Nb4ZrB6 (Cmmm)

This crystal was derived from Ta4VB6 (Cmmm) by replacing Ta by Nb, then replacing V by Zr.

r2SCAN: meta-GGA DFT (VASP), gave the structure
PET-OMat-S: machine-learned potential, relaxed for itself

Computing times, on virtual CPUs of a shared Intel Xeon server
Method | k-points | One run
r2SCAN (VASP) | 10×10×10 | 3.1 min on 12 CPUs
MS0 (VASP) | 10×10×10 | 7 min on 6 CPUs
RPA@PBEsol (VASP) | n/a | 4.7 h on 16 CPUs
PET-OMat-S | n/a | under 1 s on 1 CPU
One run is the wall time to compute the 11-atom cell from scratch, at fixed geometry with those k-points, plus any analysis of its bands, orbitals and charges, which differs between methods. The RPA's time for a cell covers about twenty starts of its program, on the primitive cell and several k-meshes, which count as one run.

The density of states is a broadened average over interpolated bands, and can be 20% or more from the value at the Fermi level itself.

The crystal is orthorhombic, Cmmm (No. 65), with a = 3.169 Å, b = 22.973 Å, c = 3.351 Å. Its sites are B 4i (0, 0.2722, 0), 4j (0, 0.0832, 1/2), 4j (0, 0.4590, 1/2); Zr 2a (0, 0, 0); Nb 4i (0, 0.3843, 0), 4j (0, 0.1949, 1/2).

At 0 K, PET-OMat-S finds no imaginary vibration in a supercell of 44 atoms. The RPA's numerical error is about 5 meV per atom in a crystal with a clear gap and 15 in one without (40 in a magnetic metal), or at times three times that, so it doesn't resolve smaller differences. In RPA@PBEsol (VASP), at the r2SCAN geometry and so with some strain energy, this crystal's formation energy from the elements is −0.890 eV/atom.

Property | Method and value
Formation energy (eV/atom) | r2SCAN gives −0.895, PET-OMat-S gives −0.818
Volume per atom (Å³) | r2SCAN gives 11.09, PET-OMat-S gives 11.22
Bulk modulus (GPa) | PET-OMat-S gives 252
Density of states within 0.4 eV of E_F (states/eV per atom) | r2SCAN gives 0.20

It has no band gap in r2SCAN, and the states at the Fermi level are mainly Nb d.